Relaxed structures: CdIn2Se2Te2

The Cd and In atoms of CdIn2Se2Te2 were arranged in different patterns on the sites that they share. All patterns used one cell of 14 atoms with 6 of these sites, and the atoms and the lattice relaxed.

CdIn2Se2Te2 (C2), relaxed in PBE (VASP):
{"group": "C2", "cell": {"a": 8.694, "b": 12.146, "c": 6.222, "beta": 133.67}, "sites": [["Cd", "2a", 0, 0.9942, 0], ["In", "2a", 0, 0.4953, 0], ["In", "2b", 0, 0.2566, 0.5], ["Se", "4c", 0.2482, 0.8645, 0.9862], ["Te", "4c", 0.2192, 0.6374, 0.497]]}

CdIn2Se2Te2 (Fmm2), relaxed in PBE (VASP):
{"group": "Fmm2", "cell": {"a": 8.57, "b": 8.845, "c": 12.462}, "sites": [["Cd", "4a", 0, 0, 0.7669], ["In", "8b", 0.25, 0.25, 0.0039], ["Se", "8c", 0, 0.2343, 0.3764], ["Te", "8d", 0.2195, 0, 0.1447]]}
